Relaxed structures: W2Ga2Al7

The outermost plane of Ga on both faces of a (010) film of W2Ga2Al7 was replaced by Cd, In or Pb. The film has 33 atoms in its cell. They relaxed, at the in-plane lattice that an earlier step gave it.

A (010) film of W2Ga2Al7, about 12 Å thick (on the ordered crystal's own axes), relaxed in PBEsol:
33
Lattice="6.5721 0.0053 0 -2.4088 6.5649 0 0 0 24.8994" pbc="T T F"
Ga 0 0 6.521
Al 3.823 1.433 7.124
Al 0.34 5.137 7.124
Al 2.082 3.285 8.13
Al -0.476 2.132 8.226
Al 4.639 4.438 8.226
W 1.719 0.665 8.447
W 2.444 5.905 8.447
Al 3.879 1.266 9.986
Al 0.284 5.304 9.986
Ga 0 0 10.264
Ga -1.204 3.282 10.555
Al 1.514 2.035 10.817
Al 2.649 4.535 10.817
Al 3.286 0.003 12.45
Al 5.97 1.337 12.45
W 3.653 2.602 12.45
W 0.51 3.968 12.45
Al -1.806 5.233 12.45
Al 1.514 2.035 14.082
Al 2.649 4.535 14.082
Ga -1.204 3.282 14.345
Ga 0 0 14.636
Al 3.879 1.266 14.913
Al 0.284 5.304 14.913
W 1.719 0.665 16.452
W 2.444 5.905 16.452
Al -0.476 2.132 16.674
Al 4.639 4.438 16.674
Al 2.082 3.285 16.77
Al 3.823 1.433 17.775
Al 0.34 5.137 17.775
Ga 0 0 18.379

A (010) film of W2Ga2Al7, about 12 Å thick (on the ordered crystal's own axes), relaxed in r2SCAN:
33
Lattice="6.5721 0.0053 0 -2.4088 6.5649 0 0 0 24.8994" pbc="T T F"
Ga 0 0 6.484
Al 3.817 1.434 7.128
Al 0.346 5.137 7.128
Al 2.082 3.285 8.102
Al -0.487 2.126 8.214
Al 4.65 4.444 8.214
W 1.708 0.657 8.435
W 2.455 5.913 8.435
Al 3.877 1.255 9.989
Al 0.287 5.315 9.989
Ga 0 0 10.268
Ga -1.204 3.282 10.541
Al 1.513 2.045 10.794
Al 2.65 4.525 10.794
Al 3.286 0.003 12.45
Al 5.99 1.353 12.45
W 3.658 2.603 12.45
W 0.505 3.967 12.45
Al -1.826 5.218 12.45
Al 1.513 2.045 14.105
Al 2.65 4.525 14.105
Ga -1.204 3.282 14.358
Ga 0 0 14.631
Al 3.877 1.255 14.911
Al 0.287 5.315 14.911
W 1.708 0.657 16.465
W 2.455 5.913 16.465
Al -0.487 2.126 16.685
Al 4.65 4.444 16.685
Al 2.082 3.285 16.798
Al 3.817 1.434 17.772
Al 0.346 5.137 17.772
Ga 0 0 18.416

A (010) film of W2Ga2Al7, about 12 Å thick (on the ordered crystal's own axes), with Cd for the outermost Ga, relaxed in PBEsol:
33
Lattice="6.5721 0.0053 0 -2.4088 6.5649 0 0 0 24.8594" pbc="T T F"
Cd 0 0 6.33
Al 3.81 1.399 7.071
Al 0.353 5.172 7.071
Al 2.082 3.285 8.1
Al -0.478 2.131 8.186
Al 4.641 4.439 8.186
W 1.743 0.69 8.439
W 2.42 5.88 8.439
Al 3.882 1.269 9.956
Al 0.281 5.301 9.956
Ga 0 0 10.218
Ga -1.204 3.282 10.545
Al 1.522 2.02 10.818
Al 2.642 4.55 10.818
Al 3.286 0.003 12.43
Al 5.968 1.32 12.43
W 3.656 2.588 12.43
W 0.507 3.983 12.43
Al -1.805 5.25 12.43
Al 1.522 2.02 14.041
Al 2.642 4.55 14.041
Ga -1.204 3.282 14.314
Ga 0 0 14.642
Al 3.882 1.269 14.903
Al 0.281 5.301 14.903
W 1.743 0.69 16.421
W 2.42 5.88 16.421
Al -0.478 2.131 16.673
Al 4.641 4.439 16.673
Al 2.082 3.285 16.76
Al 3.81 1.399 17.789
Al 0.353 5.172 17.789
Cd 0 0 18.53

A (010) film of W2Ga2Al7, about 12 Å thick (on the ordered crystal's own axes), with Cd for the outermost Ga, relaxed in r2SCAN:
33
Lattice="6.5721 0.0053 0 -2.4088 6.5649 0 0 0 24.8594" pbc="T T F"
Cd 0 0 6.288
Al 3.803 1.394 7.067
Al 0.36 5.176 7.067
Al 2.082 3.285 8.072
Al -0.493 2.126 8.175
Al 4.656 4.444 8.175
W 1.732 0.687 8.426
W 2.431 5.883 8.426
Al 3.879 1.257 9.955
Al 0.284 5.313 9.955
Ga 0 0 10.222
Ga -1.204 3.282 10.533
Al 1.524 2.026 10.802
Al 2.639 4.544 10.802
Al 3.286 0.003 12.43
Al 5.99 1.335 12.43
W 3.662 2.586 12.43
W 0.502 3.984 12.43
Al -1.827 5.236 12.43
Al 1.524 2.026 14.057
Al 2.639 4.544 14.057
Ga -1.204 3.282 14.326
Ga 0 0 14.638
Al 3.879 1.257 14.904
Al 0.284 5.313 14.904
W 1.732 0.687 16.434
W 2.431 5.883 16.434
Al -0.493 2.126 16.684
Al 4.656 4.444 16.684
Al 2.082 3.285 16.787
Al 3.803 1.394 17.793
Al 0.36 5.176 17.793
Cd 0 0 18.571

A (010) film of W2Ga2Al7, about 12 Å thick (on the ordered crystal's own axes), with In for the outermost Ga, relaxed in PBEsol:
33
Lattice="6.5721 0.0053 0 -2.4088 6.5649 0 0 0 24.8594" pbc="T T F"
In 0 0 6.004
Al 3.783 1.376 7.053
Al 0.38 5.194 7.053
Al 2.082 3.285 8.1
Al -0.504 2.078 8.164
Al 4.667 4.492 8.164
W 1.714 0.662 8.447
W 2.449 5.909 8.447
Al 3.867 1.269 9.955
Al 0.296 5.302 9.955
Ga 0 0 10.24
Ga -1.204 3.282 10.513
Al 1.521 2.033 10.79
Al 2.642 4.537 10.79
Al 3.286 0.003 12.43
Al 5.973 1.334 12.43
W 3.669 2.618 12.43
W 0.494 3.953 12.43
Al -1.809 5.236 12.43
Al 1.521 2.033 14.069
Al 2.642 4.537 14.069
Ga -1.204 3.282 14.346
Ga 0 0 14.62
Al 3.867 1.269 14.905
Al 0.296 5.302 14.905
W 1.714 0.662 16.412
W 2.449 5.909 16.412
Al -0.504 2.078 16.695
Al 4.667 4.492 16.695
Al 2.082 3.285 16.76
Al 3.783 1.376 17.807
Al 0.38 5.194 17.807
In 0 0 18.855

A (010) film of W2Ga2Al7, about 12 Å thick (on the ordered crystal's own axes), with In for the outermost Ga, relaxed in r2SCAN:
33
Lattice="6.5721 0.0053 0 -2.4088 6.5649 0 0 0 24.8594" pbc="T T F"
In 0 0 5.922
Al 3.773 1.363 7.049
Al 0.39 5.207 7.049
Al -0.517 2.072 8.145
Al 2.082 3.285 8.069
Al 4.681 4.498 8.145
W 1.704 0.658 8.439
W 2.46 5.912 8.439
Al 3.863 1.259 9.954
Al 0.3 5.312 9.954
Ga 0 0 10.244
Ga -1.204 3.282 10.504
Al 1.522 2.04 10.773
Al 2.641 4.53 10.773
Al 3.286 0.003 12.43
Al 5.993 1.347 12.43
W 3.673 2.615 12.43
W 0.49 3.956 12.43
Al -1.83 5.224 12.43
Al 1.522 2.04 14.086
Al 2.641 4.53 14.086
Ga -1.204 3.282 14.355
Ga 0 0 14.616
Al 3.863 1.259 14.906
Al 0.3 5.312 14.906
W 1.704 0.658 16.421
W 2.46 5.912 16.421
Al -0.517 2.072 16.714
Al 4.681 4.498 16.714
Al 2.082 3.285 16.79
Al 3.773 1.363 17.81
Al 0.39 5.207 17.81
In 0 0 18.938

A (010) film of W2Ga2Al7, about 12 Å thick (on the ordered crystal's own axes), with Pb for the outermost Ga, relaxed in PBEsol:
33
Lattice="6.5721 0.0053 0 -2.4088 6.5649 0 0 0 24.8594" pbc="T T F"
Pb 0 0 6.02
Al 3.78 1.369 7.071
Al 0.384 5.201 7.071
Al 2.082 3.285 8.142
Al -0.498 2.096 8.151
Al 4.661 4.474 8.151
W 1.714 0.696 8.463
W 2.449 5.874 8.463
Al 3.891 1.265 9.957
Al 0.272 5.305 9.957
Ga 0 0 10.253
Ga -1.204 3.282 10.532
Al 1.526 2.024 10.823
Al 2.637 4.547 10.823
Al 3.286 0.003 12.43
Al 5.975 1.336 12.43
W 3.665 2.584 12.43
W 0.498 3.986 12.43
Al -1.812 5.234 12.43
Al 1.526 2.024 14.036
Al 2.637 4.547 14.036
Ga -1.204 3.282 14.327
Ga 0 0 14.607
Al 3.891 1.265 14.902
Al 0.272 5.305 14.902
W 1.714 0.696 16.396
W 2.449 5.874 16.396
Al -0.498 2.096 16.708
Al 2.082 3.285 16.718
Al 4.661 4.474 16.708
Al 3.78 1.369 17.788
Al 0.384 5.201 17.788
Pb 0 0 18.84

A (010) film of W2Ga2Al7, about 12 Å thick (on the ordered crystal's own axes), with Pb for the outermost Ga, relaxed in r2SCAN:
33
Lattice="6.5721 0.0053 0 -2.4088 6.5649 0 0 0 24.8594" pbc="T T F"
Pb 0 0 5.989
Al 3.775 1.368 7.073
Al 0.388 5.202 7.073
Al -0.509 2.098 8.138
Al 2.082 3.285 8.12
Al 4.672 4.472 8.138
W 1.707 0.697 8.451
W 2.456 5.873 8.451
Al 3.891 1.256 9.956
Al 0.272 5.315 9.956
Ga 0 0 10.253
Ga -1.204 3.282 10.524
Al 1.53 2.026 10.811
Al 2.633 4.544 10.811
Al 3.286 0.003 12.43
Al 5.996 1.346 12.43
W 3.669 2.582 12.43
W 0.494 3.988 12.43
Al -1.832 5.224 12.43
Al 1.53 2.026 14.049
Al 2.633 4.544 14.049
Ga -1.204 3.282 14.336
Ga 0 0 14.606
Al 3.891 1.256 14.904
Al 0.272 5.315 14.904
W 1.707 0.697 16.409
W 2.456 5.873 16.409
Al -0.509 2.098 16.722
Al 2.082 3.285 16.739
Al 4.672 4.472 16.722
Al 3.775 1.368 17.787
Al 0.388 5.202 17.787
Pb 0 0 18.87
